Orthorhombic Fe2Co2MnO8 from first principles

The starting structure is that of Mn3V2O8 (Cmce), with V replaced by Co, and the Mn on one of its sites replaced by Fe.

Method
VASP relaxed the atoms and the lattice in PBE+U, with PBE PAW potentials (O, Mn_pv, Fe_pv, Co), a 520 eV cutoff, Gaussian smearing of 0.05 eV, U = 3.9 eV on Mn d, U = 5.3 eV on Fe d, U = 3.32 eV on Co d and 4×4×3 k-points along the computed cell's own vectors. r2SCAN was run once at that geometry, with no U, from the same starting spins. The spins are collinear and spin–orbit coupling is left out, so no moment has an orbital part. An atom's moment is the part within a sphere round it, so the atoms' moments needn't add up to the cell's. In a test, such moments on V to Ni lay typically 0.2 to 0.4 μB from measured ordered moments. In a test, a search of spin orders like the one below ended with antiparallel spins for three in four known antiferromagnets, and with parallel ones for seven in eight ferromagnets.

Computing times, on virtual CPUs of a shared server
Method | k-points | Work | Runs | Total CPU time
PBE+U (VASP) | 4×4×3 | 1 cell of 26 atoms, relaxed | 20 | 29 h
r2SCAN (VASP) | 4×4×3 | 1 cell of 26 atoms, fixed geometry | 1 | 77 min
A total includes any relaxation, mostly from another method's geometry, and further runs for band edges, spin states, other properties or references, whose cells and meshes can differ.

The PBE+U formation energy is against the pure elements, each relaxed by the same method but with no U on Mn, Fe or Co. It includes the fitted corrections of Wang et al. (2021) that the Materials Project uses: −0.687 eV for each O, −1.668 eV for each Mn, −2.256 eV for each Fe and −1.638 eV for each Co. In a test on known compounds, such values lay typically 0.05 eV per atom from measured enthalpies, and over 0.18 in one case of ten. It doesn't show whether the crystal is stable against other compounds.

Structure
The crystal is orthorhombic (C2221). Its 26-atom cell in POSCAR format:
Fe2Co2MnO8
1.0
2.9626 -5.8635 0
2.9626 5.8635 0
0 0 8.2704
O Mn Fe Co
16 2 4 4
Direct
0.3662 0.1437 0.4909
0.1437 0.3662 0.5091
0.1338 0.3563 0.9909
0.3563 0.1338 0.0091
0.6277 0.8512 0.5068
0.8512 0.6277 0.4932
0.8723 0.6488 0.0068
0.6488 0.8723 0.9932
0.4906 0.5093 0.7337
0.5093 0.4906 0.2663
0.7593 0.2507 0.7564
0.2507 0.7593 0.2436
0.7407 0.2493 0.2564
0.0094 0.9907 0.2337
0.9907 0.0094 0.7663
0.2493 0.7407 0.7436
0.5072 0.5072 0.5
0.9928 0.9928 0
0.3864 0.1136 0.25
0.1136 0.3864 0.75
0.8848 0.6152 0.25
0.6152 0.8848 0.75
0.1349 0.8821 0.619
0.8821 0.1349 0.381
0.3651 0.6179 0.119
0.6179 0.3651 0.881

Spin moments in μB, in the same order of atoms:
PBE+U: 0.20 0.20 0.20 0.20 0.31 0.31 0.31 0.31 0.14 0.14 0.21 0.21 0.21 0.14 0.14 0.21 −3.11 −3.11 −4.19 −4.19 4.31 4.31 2.99 2.99 2.99 2.99
r2SCAN: 0.17 0.17 0.17 0.17 0.31 0.31 0.31 0.31 0.14 0.14 0.22 0.22 0.22 0.14 0.14 0.22 −2.92 −2.92 −3.88 −3.88 4.12 4.12 2.89 2.89 2.89 2.89

Results
Property | Method and value
Net spin moment of the 26-atom cell | PBE+U gives 10.00 μB, r2SCAN gives 10.00 μB
Formation energy | PBE+U gives −1.503 eV/atom
Volume | PBE+U gives 11.05 Å³ per atom

In PBE+U the state given has antiparallel spins that don't cancel, and a gap at the computed k-points. Its spins started with sizes of 5 μB on Mn, 5 μB on Fe and 4 μB on Co. The crystal was first relaxed from a start with parallel spins, and two other patterns of signs were then tried at that geometry. The lower lay 130 meV per atom of Co, Fe or Mn below the first state, so it was relaxed in its turn and is the one given. The first had parallel spins, with a net moment of 42.00 μB for this cell. An order that wasn't tried may lie lower. The relaxation kept the symmetry of the atoms and their starting spins. Any distortions of under 0.02 Å were then averaged out. The crystal started in the space group Cmce and ended in C2221. That change may belong to this one state at 0 K, and need not be seen in a sample.